Relaxed structures: In2CoNiSn2

Biaxial strain was applied to In2CoNiSn2 in the (11-20) plane. Positive strain is tensile. Indices refer to the conventional cell of the ordered crystal (R3m). On the cubic axes of the simpler crystal in which Co and Ni aren't told apart, (11-20) is of the type {110}. The atoms and the rest of the lattice relaxed, so that the only stress is the imposed one.

In2CoNiSn2 (R3m), relaxed in LDA (SIESTA):
{"group": "R3m", "cell": {"a": 4.291, "c": 21.045}, "sites": [["Co", "3a", 0, 0, 0.0001], ["In", "3a", 0, 0, 0.1244], ["In", "3a", 0, 0, 0.6257], ["Ni", "3a", 0, 0, 0.5], ["Sn", "3a", 0, 0, 0.3739], ["Sn", "3a", 0, 0, 0.876]]}

In2CoNiSn2 (R3m), -0.8% biaxial strain in the (11-20) plane, relaxed in r2SCAN (VASP):
{"group": "Cm", "cell": {"a": 7.474, "b": 4.381, "c": 7.483, "beta": 109.45}, "sites": [["Co", "2a", 0.0003, 0, 0.0002], ["In", "2a", 0.1235, 0, 0.3736], ["In", "2a", 0.125, 0.5, 0.8778], ["Ni", "2a", 0.0001, 0.5, 0.4997], ["Sn", "2a", 0.3743, 0, 0.1207], ["Sn", "2a", 0.3768, 0.5, 0.628]]}

In2CoNiSn2 (R3m), -0.8% biaxial strain in the (11-20) plane, relaxed in PBEsol (VASP):
{"group": "Cm", "cell": {"a": 7.429, "b": 4.355, "c": 7.439, "beta": 109.44}, "sites": [["Co", "2a", 0.0003, 0, 0.0002], ["In", "2a", 0.1234, 0, 0.3735], ["In", "2a", 0.125, 0.5, 0.8778], ["Ni", "2a", 0.0001, 0.5, 0.4997], ["Sn", "2a", 0.3743, 0, 0.1208], ["Sn", "2a", 0.3769, 0.5, 0.628]]}

In2CoNiSn2 (R3m), -0.8% biaxial strain in the (11-20) plane, relaxed in LDA (SIESTA):
{"group": "Cm", "cell": {"a": 7.372, "b": 4.322, "c": 7.38, "beta": 109.45}, "sites": [["Co", "2a", 0.0003, 0, 0.0002], ["In", "2a", 0.1236, 0, 0.374], ["In", "2a", 0.1248, 0.5, 0.8776], ["Ni", "2a", 0, 0.5, 0.4998], ["Sn", "2a", 0.3746, 0, 0.1211], ["Sn", "2a", 0.3767, 0.5, 0.6274]]}

In2CoNiSn2 (R3m), +0.8% biaxial strain in the (11-20) plane, relaxed in r2SCAN (VASP):
{"group": "Cm", "cell": {"a": 7.594, "b": 4.318, "c": 7.604, "beta": 109.45}, "sites": [["Co", "2a", 0.4999, 0.5, 0.0005], ["In", "2a", 0.1251, 0, 0.372], ["In", "2a", 0.1264, 0.5, 0.8764], ["Ni", "2a", 0.4999, 0, 0.5001], ["Sn", "2a", 0.3731, 0, 0.1217], ["Sn", "2a", 0.3756, 0.5, 0.6293]]}

In2CoNiSn2 (R3m), +0.8% biaxial strain in the (11-20) plane, relaxed in PBEsol (VASP):
{"group": "Cm", "cell": {"a": 7.549, "b": 4.292, "c": 7.559, "beta": 109.44}, "sites": [["Co", "2a", 0.4999, 0.5, 0.0005], ["In", "2a", 0.125, 0, 0.3718], ["In", "2a", 0.1265, 0.5, 0.8765], ["Ni", "2a", 0.4998, 0, 0.5001], ["Sn", "2a", 0.3732, 0, 0.1218], ["Sn", "2a", 0.3756, 0.5, 0.6293]]}

In2CoNiSn2 (R3m), +0.8% biaxial strain in the (11-20) plane, relaxed in LDA (SIESTA):
{"group": "Cm", "cell": {"a": 7.491, "b": 4.257, "c": 7.499, "beta": 109.45}, "sites": [["Co", "2a", 0.4999, 0.5, 0.0005], ["In", "2a", 0.1252, 0, 0.3722], ["In", "2a", 0.1264, 0.5, 0.8762], ["Ni", "2a", 0.4999, 0, 0.5], ["Sn", "2a", 0.3732, 0, 0.1222], ["Sn", "2a", 0.3754, 0.5, 0.629]]}

In2CoNiSn2 (R3m), +1.6% biaxial strain in the (11-20) plane, relaxed in r2SCAN (VASP):
{"group": "Cm", "cell": {"a": 7.655, "b": 4.287, "c": 7.664, "beta": 109.45}, "sites": [["Co", "2a", 0.4997, 0.5, 0.0006], ["In", "2a", 0.126, 0, 0.3711], ["In", "2a", 0.1272, 0.5, 0.8756], ["Ni", "2a", 0.4997, 0, 0.5004], ["Sn", "2a", 0.3725, 0, 0.1222], ["Sn", "2a", 0.3749, 0.5, 0.63]]}

In2CoNiSn2 (R3m), +1.6% biaxial strain in the (11-20) plane, relaxed in PBEsol (VASP):
{"group": "Cm", "cell": {"a": 7.609, "b": 4.26, "c": 7.619, "beta": 109.44}, "sites": [["Co", "2a", 0.4997, 0.5, 0.0006], ["In", "2a", 0.1259, 0, 0.371], ["In", "2a", 0.1272, 0.5, 0.8757], ["Ni", "2a", 0.4997, 0, 0.5003], ["Sn", "2a", 0.3725, 0, 0.1224], ["Sn", "2a", 0.3749, 0.5, 0.63]]}

In2CoNiSn2 (R3m), +1.6% biaxial strain in the (11-20) plane, relaxed in LDA (SIESTA):
{"group": "Cm", "cell": {"a": 7.55, "b": 4.223, "c": 7.558, "beta": 109.45}, "sites": [["Co", "2a", 0.4996, 0.5, 0.0006], ["In", "2a", 0.1262, 0, 0.3714], ["In", "2a", 0.1272, 0.5, 0.8753], ["Ni", "2a", 0.4999, 0, 0.5001], ["Sn", "2a", 0.3724, 0, 0.123], ["Sn", "2a", 0.3746, 0.5, 0.6296]]}

In2CoNiSn2 (R3m), +1.6% biaxial strain in the (11-20) plane, other dimensions held, relaxed in r2SCAN (VASP):
{"group": "Cm", "cell": {"a": 7.655, "b": 4.35, "c": 7.664, "beta": 109.45}, "sites": [["Co", "2a", 0.4999, 0.5, 0.0005], ["In", "2a", 0.1251, 0, 0.3718], ["In", "2a", 0.1265, 0.5, 0.8766], ["Ni", "2a", 0.4998, 0, 0.5002], ["Sn", "2a", 0.3731, 0, 0.1214], ["Sn", "2a", 0.3756, 0.5, 0.6295]]}

In2CoNiSn2 (R3m), +1.6% biaxial strain in the (11-20) plane, other dimensions held, relaxed in PBEsol (VASP):
{"group": "Cm", "cell": {"a": 7.609, "b": 4.324, "c": 7.619, "beta": 109.44}, "sites": [["Co", "2a", 0.4999, 0.5, 0.0005], ["In", "2a", 0.125, 0, 0.3716], ["In", "2a", 0.1265, 0.5, 0.8767], ["Ni", "2a", 0.4998, 0, 0.5001], ["Sn", "2a", 0.3731, 0, 0.1215], ["Sn", "2a", 0.3756, 0.5, 0.6295]]}

In2CoNiSn2 (R3m), +1.6% biaxial strain in the (11-20) plane, other dimensions held, relaxed in LDA (SIESTA):
{"group": "Cm", "cell": {"a": 7.55, "b": 4.291, "c": 7.558, "beta": 109.45}, "sites": [["Co", "2a", 0.4999, 0.5, 0.0005], ["In", "2a", 0.1252, 0, 0.3721], ["In", "2a", 0.1264, 0.5, 0.8762], ["Ni", "2a", 0.4999, 0, 0.5001], ["Sn", "2a", 0.3732, 0, 0.1222], ["Sn", "2a", 0.3753, 0.5, 0.6289]]}
